Relaxed structures: BaSrPt2Al3

In BaSrPt2Al3, every Al atom was replaced by Zn or Ga. Each began in the structure of BaSrPt2Al3, and the atoms and the lattice relaxed within its symmetry.

BaSrPt2Al3 (Cm), relaxed in PBEsol:
{"group": "Cm", "cell": {"a": 11.637, "b": 4.181, "c": 7.649, "beta": 121.85}, "sites": [["Al", "2a", 0.1586, 0, 0.4354], ["Al", "2a", 0.3422, 0.5, 0.5711], ["Al", "2a", 0.4998, 0.5, 0.9988], ["Ba", "2a", 0.3614, 0, 0.234], ["Pt", "2a", 0.1266, 0.5, 0.2103], ["Pt", "2a", 0.3758, 0, 0.789], ["Sr", "2a", 0.1356, 0.5, 0.7614]]}

BaSrPt2Zn3 (Cm), relaxed in PBEsol:
{"group": "Cm", "cell": {"a": 11.074, "b": 4.14, "c": 7.566, "beta": 117.89}, "sites": [["Ba", "2a", 0.3621, 0, 0.2353], ["Pt", "2a", 0.1286, 0.5, 0.2015], ["Pt", "2a", 0.371, 0, 0.7968], ["Sr", "2a", 0.1369, 0.5, 0.7622], ["Zn", "2a", 0.0007, 0, 0.9957], ["Zn", "2a", 0.1625, 0, 0.4377], ["Zn", "2a", 0.3384, 0.5, 0.5708]]}

BaSrPt2Ga3 (Cm), relaxed in PBEsol:
{"group": "Cm", "cell": {"a": 11.416, "b": 4.162, "c": 7.605, "beta": 120.74}, "sites": [["Ba", "2a", 0.3611, 0, 0.2378], ["Ga", "2a", 0.1523, 0, 0.4401], ["Ga", "2a", 0.3477, 0.5, 0.567], ["Ga", "2a", 0.4999, 0.5, 0.998], ["Pt", "2a", 0.1276, 0.5, 0.2058], ["Pt", "2a", 0.3742, 0, 0.7929], ["Sr", "2a", 0.1372, 0.5, 0.7585]]}

BaSrPt2Zn3 (Cm), held on the lattice of BaSrPt2Al3, relaxed in r2SCAN:
{"group": "Cm", "cell": {"a": 11.877, "b": 4.201, "c": 7.708, "beta": 122.31}, "sites": [["Ba", "2a", 0.3652, 0, 0.2373], ["Pt", "2a", 0.1322, 0.5, 0.1973], ["Pt", "2a", 0.3674, 0, 0.7996], ["Sr", "2a", 0.1354, 0.5, 0.7644], ["Zn", "2a", 0.001, 0, 0.9957], ["Zn", "2a", 0.1638, 0, 0.4284], ["Zn", "2a", 0.3348, 0.5, 0.5774]]}

BaSrPt2Zn3 (Cm), held on the lattice of BaSrPt2Al3, relaxed in PBEsol:
{"group": "Cm", "cell": {"a": 11.638, "b": 4.18, "c": 7.649, "beta": 121.85}, "sites": [["Ba", "2a", 0.3639, 0, 0.2362], ["Pt", "2a", 0.131, 0.5, 0.1974], ["Pt", "2a", 0.3688, 0, 0.8004], ["Sr", "2a", 0.1363, 0.5, 0.7641], ["Zn", "2a", 0.0007, 0, 0.9964], ["Zn", "2a", 0.1633, 0, 0.4293], ["Zn", "2a", 0.3358, 0.5, 0.5761]]}
